Relaxed structures: Ba3AlO4F

In Ba3AlO4F, every Al atom was replaced by Ga or In. Each began in the structure of Ba3AlO4F, and the atoms and the lattice relaxed within its symmetry.

Ba3AlO4F (I4/mcm), relaxed in vdW-DF3-opt2 (Quantum ESPRESSO):
{"group": "I4/mcm", "cell": {"a": 7.185, "c": 11.549}, "sites": [["Al", "4b", 0, 0.5, 0.25], ["Ba", "4a", 0, 0, 0.25], ["Ba", "8h", 0.1693, 0.3307, 0.5], ["F", "4c", 0, 0, 0], ["O", "16l", 0.1378, 0.3622, 0.1522]]}

Ba3GaO4F (I4/mcm), relaxed in PBEsol (our DFT code):
{"group": "I4/mcm", "cell": {"a": 7.151, "c": 11.671}, "sites": [["Ba", "4a", 0, 0, 0.25], ["Ba", "8h", 0.1681, 0.3319, 0.5], ["F", "4c", 0, 0, 0], ["Ga", "4b", 0, 0.5, 0.25], ["O", "16l", 0.1431, 0.3569, 0.1482]]}

Ba3GaO4F (I4/mcm), relaxed in vdW-DF3-opt2 (Quantum ESPRESSO):
{"group": "I4/mcm", "cell": {"a": 7.193, "c": 11.728}, "sites": [["Ba", "4a", 0, 0, 0.25], ["Ba", "8h", 0.1681, 0.3319, 0.5], ["F", "4c", 0, 0, 0], ["Ga", "4b", 0, 0.5, 0.25], ["O", "16l", 0.143, 0.357, 0.1484]]}

Ba3InO4F (I4/mcm), relaxed in PBEsol (our DFT code):
{"group": "I4/mcm", "cell": {"a": 7.175, "c": 12.328}, "sites": [["Ba", "4a", 0, 0, 0.25], ["Ba", "8h", 0.167, 0.333, 0.5], ["F", "4c", 0, 0, 0], ["In", "4b", 0, 0.5, 0.25], ["O", "16l", 0.155, 0.345, 0.1418]]}

Ba3InO4F (I4/mcm), relaxed in vdW-DF3-opt2 (Quantum ESPRESSO):
{"group": "I4/mcm", "cell": {"a": 7.22, "c": 12.388}, "sites": [["Ba", "4a", 0, 0, 0.25], ["Ba", "8h", 0.1667, 0.3333, 0.5], ["F", "4c", 0, 0, 0], ["In", "4b", 0, 0.5, 0.25], ["O", "16l", 0.1548, 0.3452, 0.1418]]}
